Relaxed structures: GeSe

Sheets with different numbers of (100) layers were taken from layered GeSe, stacked as in the bulk. Each sheet stands free in vacuum, and its atoms and in-plane lattice relaxed.

GeSe (Pnma), relaxed in LDA (CP2K):
{"group": "Pnma", "cell": {"a": 10.73, "b": 3.831, "c": 4.234}, "sites": [["Ge", "4c", 0.1228, 0.25, 0.1067], ["Se", "4c", 0.1432, 0.75, 0.5069]]}

A sheet of GeSe (Pnma), 3 layers, relaxed in LDA (CP2K):
12
Lattice="4.1572 0 0 0 3.8651 0 0 0 26.8313" pbc="T T F"
Ge 0.407 0.966 6.792
Se 2.137 2.899 6.809
Se 0.06 0.966 9.263
Ge 2.492 2.899 9.318
Ge 1.667 0.966 12.073
Se 4.122 2.899 12.251
Se 2.043 0.966 14.58
Ge 3.745 2.899 14.758
Ge 0.414 0.966 17.513
Se 2.138 2.899 17.568
Se 0.059 0.966 20.022
Ge 2.485 2.899 20.039

A sheet of GeSe (Pnma), 4 layers, relaxed in LDA (CP2K):
16
Lattice="4.1853 0 0 0 3.8512 0 0 0 32.3683" pbc="T T F"
Ge 0.405 0.963 6.893
Se 2.135 2.888 6.928
Se 0.045 0.963 9.364
Ge 2.507 2.888 9.437
Ge 1.658 0.963 12.157
Se 4.148 2.888 12.363
Se 2.057 0.963 14.665
Ge 3.751 2.888 14.876
Ge 0.435 0.963 17.492
Se 2.129 2.888 17.703
Se 0.037 0.963 20.005
Ge 2.528 2.888 20.211
Ge 1.679 0.963 22.931
Se 4.14 2.888 23.005
Se 2.05 0.963 25.44
Ge 3.781 2.888 25.475
